Crystal record: Sc3SbSe2Te4 (Pm)

This crystal was derived from Sb2SeTe2 (R-3m) by replacing 75% of the Sb by Bi in an ordered pattern, then replacing Bi by Sc.

How was it computed?
r2SCAN+D3(BJ): meta-GGA DFT (VASP), gave the structure
HSE06+D3: hybrid DFT (VASP), relaxed for itself

Computing times, on virtual CPUs of a shared Intel Xeon server
Method | k-points | One run
r2SCAN+D3(BJ) (VASP) | 6×4×3 | not given
rSCAN (GPAW) | 6×4×3 | 49 min on 4 CPUs
HSE06+D3 (VASP) | 3×2×2 | not given
Hartree-Fock (VASP) | 4×2×2 | not given
One run is the wall time to compute the 10-atom cell from scratch, at fixed geometry with those k-points, plus any analysis of its bands, orbitals and charges, which differs between methods. Semilocal runs correct the energies, forces and stresses of HSE06+D3 (VASP) for a coarse k-mesh, and a single run's time leaves them out.

Spin-orbit coupling is left out of the properties listed below, though the crystal holds Sb and Te. Optical values are for the mean permittivity over polarisations, from direct transitions, broadened by 0.1 eV or more, and lack excitons, local fields and phonons. They have a k-mesh of their own (8×6×4), which can leave them a few per cent off. For HSE06+D3 they come from its own bands, often on a coarser mesh. The onset of absorption is not the band gap. In tests on known crystals, it was typically 23% too low in PBEsol and 8% too low in r2SCAN, but 9% too high with the hybrid HSE06. HSE06+D3 (VASP): In tests on layered crystals, this functional mostly had a layer's own lattice within 1%, but put the layers 2 to 3% too far apart. The HSE06+D3 k-mesh is coarse, which can put its gap about 0.1 eV off.

Where are the atoms?
Monoclinic, Pm (No. 6), with a = 7.082 Å, b = 4.023 Å, c = 10.278 Å, β = 103.6°
Se 1a (0.013, 0, 0.0066), 1b (0.489, 1/2, 0.0139)
Sc 1a (0.389, 0, 0.1758), 1b (0.890, 1/2, 0.1716), 1b (0.128, 1/2, 0.8531)
Sb 1a (0.596, 0, 0.7970)
Te 1b (0.742, 1/2, 0.6494), 1a (0.201, 0, 0.6655), 1b (0.271, 1/2, 0.3358), 1a (0.779, 0, 0.3313)

What is known of its stability?
At 0 K, the machine-learned potential MACE-MPA-0+D3(BJ) finds no imaginary vibration in a supercell of 80 atoms.

What does the calculation predict?
Property | Method and value
Band gap (eV) | r2SCAN+D3(BJ) gives 0.82, HSE06+D3 gives 1.26
Formation energy (eV/atom) | r2SCAN+D3(BJ) gives −1.244
Volume per atom (Å³) | r2SCAN+D3(BJ) gives 28.46, HSE06+D3 gives 28.50
Onset of strong absorption (10 per μm), in eV | r2SCAN+D3(BJ) gives 1.77, HSE06+D3 gives 2.26

In r2SCAN+D3(BJ) the gap is nearly direct; the valence edge is mainly Te p and Sc d; the conduction edge is mainly Sc d. Hartree-Fock typically makes a semiconductor's gap 5.9 eV too wide. Hartree-Fock in the program VASP disagrees on the band gap, giving 6.16 eV.